Computed properties of Ta4NbHfC4 (C2/m)

This crystal was modelled from Ta4NbVC4 (C2/m; itself made from Ta2VC2 by substitution) by replacing V by Hf.

The geometry is from PBE (VASP, 520 eV cutoff) under symmetry constraints. Values from the machine-learned potential PET-OMat-S and MS2 (GPAW) follow a separate relaxation.

Computing times, on virtual CPUs of a shared server
Method | k-points | One run
PBE (VASP) | 10×6×10 | not given
MS2 (GPAW) | 10×6×10 | 13 min on 8 CPUs
PET-OMat-S | n/a | under 1 s on 1 CPU
One run is the wall time to compute the 10-atom cell from scratch, at fixed geometry with those k-points, plus any analysis of its bands, orbitals and charges, which differs between methods.

The density of states is a broadened average over interpolated bands, and can be 20% or more from the value at the Fermi level itself. The formation energy's elemental references include diamond-cubic C.

The crystal is monoclinic (C2/m). Its primitive cell in JSON:
{"lattice_angstrom": [[0.0, 3.171, 0.0], [-0.6752, 0.0, 5.4519], [7.5984, -1.5855, 0.0188]], "species": ["C", "C", "C", "C", "Hf", "Nb", "Ta", "Ta", "Ta", "Ta"], "fractional": [[0.5904, 0.195, 0.1809], [0.9087, 0.3007, 0.8174], [0.0913, 0.6993, 0.1826], [0.4096, 0.805, 0.8191], [0.5, 0.5, 0.0], [0.0, 0.0, 0.0], [0.3304, 0.1087, 0.6608], [0.1685, 0.3893, 0.337], [0.8315, 0.6107, 0.663], [0.6696, 0.8913, 0.3392]]}

Property | PBE | PET-OMat-S | MS2
Formation energy (eV/atom) | −0.731 | −0.707 | n/a
Volume per atom (Å³) | 13.14 | 13.18 | 12.85
Bulk modulus (GPa) | n/a | 238 | n/a
Density of states at E_F (states/eV per atom) | 0.31 | n/a | 0.31

It has no band gap in PBE, and the states at the Fermi level are mainly Ta d.

At 0 K, PET-OMat-S finds no imaginary vibration in a supercell of 80 atoms.